Relaxed structures: ZnSiN2

In ZnSiN2, one Zn atom in 7 was replaced by Li or Al. All runs used one cell of 28 atoms, in which the atoms and the lattice relaxed.

Li substituting for Zn in ZnSiN2 (R-3m), 1 in 7, relaxed in r2SCAN (VASP):
{"group": "R-3", "cell": {"a": 7.453, "c": 14.79}, "sites": [["Li", "3a", 0, 0, 0], ["N", "6c", 0, 0, 0.2337], ["N", "18f", 0.0475, 0.8066, 0.901], ["N", "18f", 0.0485, 0.8108, 0.4321], ["Si", "3b", 0, 0, 0.5], ["Si", "18f", 0.046, 0.8091, 0.1655], ["Zn", "18f", 0.0533, 0.8079, 0.6668]]}

Li substituting for Zn in ZnSiN2 (R-3m), 1 in 7, relaxed in PBEsol (VASP):
{"group": "R-3", "cell": {"a": 7.454, "c": 14.782}, "sites": [["Li", "3a", 0, 0, 0], ["N", "6c", 0, 0, 0.234], ["N", "18f", 0.0475, 0.241, 0.9012], ["N", "18f", 0.0489, 0.2378, 0.4319], ["Si", "3b", 0, 0, 0.5], ["Si", "18f", 0.0459, 0.2369, 0.1655], ["Zn", "18f", 0.053, 0.245, 0.6667]]}

Al substituting for Zn in ZnSiN2 (R-3m), 1 in 7, relaxed in r2SCAN (VASP):
{"group": "R-3", "cell": {"a": 7.508, "c": 14.787}, "sites": [["Al", "3a", 0, 0, 0], ["N", "6c", 0, 0, 0.2341], ["N", "18f", 0.0479, 0.8176, 0.9054], ["N", "18f", 0.0491, 0.8088, 0.4331], ["Si", "3b", 0, 0, 0.5], ["Si", "18f", 0.0489, 0.8109, 0.166], ["Zn", "18f", 0.0423, 0.8092, 0.6669]]}
